Relaxed structures: HfTi2Nb3N6

A uniaxial stress strained HfTi2Nb3N6 along [001]. Positive strain is tensile. Indices refer to the conventional cell of the ordered crystal (C2/m). The atoms and the rest of the lattice relaxed, so that the only stress is the imposed one.

HfTi2Nb3N6 (C2/m), -2% uniaxial strain along [001], relaxed in PBEsol:
{"group": "C2/m", "cell": {"a": 13.412, "b": 3.096, "c": 6.054, "beta": 103.03}, "sites": [["Hf", "2b", 0, 0.5, 0], ["N", "4i", 0.0028, 0, 0.7519], ["N", "4i", 0.1652, 0.5, 0.5959], ["N", "4i", 0.1693, 0.5, 0.0775], ["Nb", "2d", 0, 0.5, 0.5], ["Nb", "4i", 0.1706, 0, 0.3378], ["Ti", "4i", 0.1705, 0, 0.8387]]}

HfTi2Nb3N6 (C2/m), -1% uniaxial strain along [001], relaxed in PBEsol:
{"group": "C2/m", "cell": {"a": 13.408, "b": 3.08, "c": 6.116, "beta": 103.16}, "sites": [["Hf", "2b", 0, 0.5, 0], ["N", "4i", 0.0029, 0, 0.7521], ["N", "4i", 0.1652, 0.5, 0.5962], ["N", "4i", 0.1693, 0.5, 0.0774], ["Nb", "2d", 0, 0.5, 0.5], ["Nb", "4i", 0.1706, 0, 0.3382], ["Ti", "4i", 0.1706, 0, 0.8386]]}

HfTi2Nb3N6 (C2/m), +1% uniaxial strain along [001], relaxed in PBEsol:
{"group": "C2/m", "cell": {"a": 13.397, "b": 3.049, "c": 6.24, "beta": 103.44}, "sites": [["Hf", "2b", 0, 0.5, 0], ["N", "4i", 0.003, 0, 0.7526], ["N", "4i", 0.1654, 0.5, 0.597], ["N", "4i", 0.1694, 0.5, 0.0775], ["Nb", "2d", 0, 0.5, 0.5], ["Nb", "4i", 0.1703, 0, 0.3394], ["Ti", "4i", 0.1706, 0, 0.8377]]}

HfTi2Nb3N6 (C2/m), +2% uniaxial strain along [001], relaxed in PBEsol:
{"group": "C2/m", "cell": {"a": 13.391, "b": 3.034, "c": 6.302, "beta": 103.58}, "sites": [["Hf", "2b", 0, 0.5, 0], ["N", "4i", 0.0031, 0, 0.7528], ["N", "4i", 0.1655, 0.5, 0.5974], ["N", "4i", 0.1694, 0.5, 0.0776], ["Nb", "2d", 0, 0.5, 0.5], ["Nb", "4i", 0.1702, 0, 0.3401], ["Ti", "4i", 0.1706, 0, 0.8372]]}

HfTi2Nb3N6 (C2/m), +2% uniaxial strain along [001], other dimensions held, relaxed in PBEsol:
{"group": "C2/m", "cell": {"a": 13.417, "b": 3.064, "c": 6.302, "beta": 103.55}, "sites": [["Hf", "2b", 0, 0.5, 0], ["N", "4i", 0.0029, 0, 0.7529], ["N", "4i", 0.1653, 0.5, 0.5969], ["N", "4i", 0.1694, 0.5, 0.078], ["Nb", "2d", 0, 0.5, 0.5], ["Nb", "4i", 0.1705, 0, 0.3403], ["Ti", "4i", 0.1706, 0, 0.8369]]}
